Relaxed structures: Na2UTeO7

In Na2UTeO7, one Na atom in 8 (8-fold site) was replaced by Ca or Pb. All runs used one cell of 44 atoms, in which the atoms and the lattice relaxed.

Na2UTeO7 (Ama2), relaxed in PBEsol:
{"group": "Ama2", "cell": {"a": 7.562, "b": 10.383, "c": 7.575}, "sites": [["Na", "4a", 0, 0, 0.0073], ["Na", "4b", 0.25, 0.2692, 0.2423], ["O", "4b", 0.25, 0.1712, 0.964], ["O", "4b", 0.25, 0.3526, 0.5403], ["O", "4b", 0.25, 0.4448, 0.9755], ["O", "8c", 0.0153, 0.1304, 0.3079], ["O", "8c", 0.0489, 0.1217, 0.6671], ["Te", "4a", 0, 0, 0.4844], ["U", "4b", 0.25, 0.2623, 0.7541]]}

Ca substituting for Na (8-fold site) in Na2UTeO7 (Ama2), 1 in 8, spin-polarized, relaxed in PBEsol:
{"group": "C2", "cell": {"a": 18.352, "b": 7.503, "c": 10.402, "beta": 124.3}, "sites": [["Ca", "2a", 0, 0.0069, 0], ["Na", "2b", 0, 0.5066, 0.5], ["Na", "4c", 0.1257, 0.2435, 0.8543], ["Na", "4c", 0.1274, 0.7409, 0.3619], ["Na", "4c", 0.2477, 0.5037, 0.7465], ["O", "4c", 0.008, 0.8069, 0.3782], ["O", "4c", 0.0085, 0.2982, 0.8816], ["O", "4c", 0.0208, 0.6715, 0.8993], ["O", "4c", 0.0248, 0.1696, 0.4029], ["O", "4c", 0.1169, 0.9692, 0.9531], ["O", "4c", 0.1207, 0.0341, 0.2619], ["O", "4c", 0.1245, 0.4752, 0.1789], ["O", "4c", 0.1249, 0.9801, 0.6821], ["O", "4c", 0.1255, 0.5407, 0.7744], ["O", "4c", 0.1268, 0.4642, 0.456], ["O", "4c", 0.2247, 0.675, 0.1063], ["O", "4c", 0.226, 0.1625, 0.6005], ["O", "4c", 0.2428, 0.3123, 0.1077], ["O", "4c", 0.2433, 0.801, 0.618], ["Te", "2a", 0, 0.4838, 0], ["Te", "2b", 0, 0.9857, 0.5], ["Te", "4c", 0.2499, 0.4851, 0.2486], ["U", "4c", 0.1239, 0.7573, 0.8628], ["U", "4c", 0.1256, 0.2526, 0.3622]]}

Pb substituting for Na (8-fold site) in Na2UTeO7 (Ama2), 1 in 8, spin-polarized, relaxed in PBEsol:
{"group": "C2", "cell": {"a": 18.366, "b": 7.571, "c": 10.432, "beta": 124.28}, "sites": [["Na", "2b", 0, 0.5062, 0.5], ["Na", "4c", 0.1254, 0.7432, 0.3589], ["Na", "4c", 0.1272, 0.2414, 0.8562], ["Na", "4c", 0.2465, 0.5071, 0.7429], ["O", "4c", 0.0069, 0.8082, 0.3769], ["O", "4c", 0.008, 0.2979, 0.88], ["O", "4c", 0.0238, 0.6631, 0.8997], ["O", "4c", 0.0253, 0.1681, 0.4037], ["O", "4c", 0.1243, 0.4753, 0.1804], ["O", "4c", 0.1244, 0.9636, 0.9533], ["O", "4c", 0.1247, 0.5361, 0.7699], ["O", "4c", 0.1251, 0.4699, 0.4577], ["O", "4c", 0.1251, 0.9777, 0.6801], ["O", "4c", 0.1294, 0.0405, 0.2794], ["O", "4c", 0.2248, 0.6622, 0.0985], ["O", "4c", 0.2277, 0.1749, 0.6104], ["O", "4c", 0.2421, 0.814, 0.6089], ["O", "4c", 0.2429, 0.3031, 0.1167], ["Pb", "2a", 0, 0.0113, 0], ["Te", "2a", 0, 0.4826, 0], ["Te", "2b", 0, 0.9856, 0.5], ["Te", "4c", 0.2498, 0.486, 0.2495], ["U", "4c", 0.1255, 0.7514, 0.86], ["U", "4c", 0.1277, 0.2588, 0.3697]]}
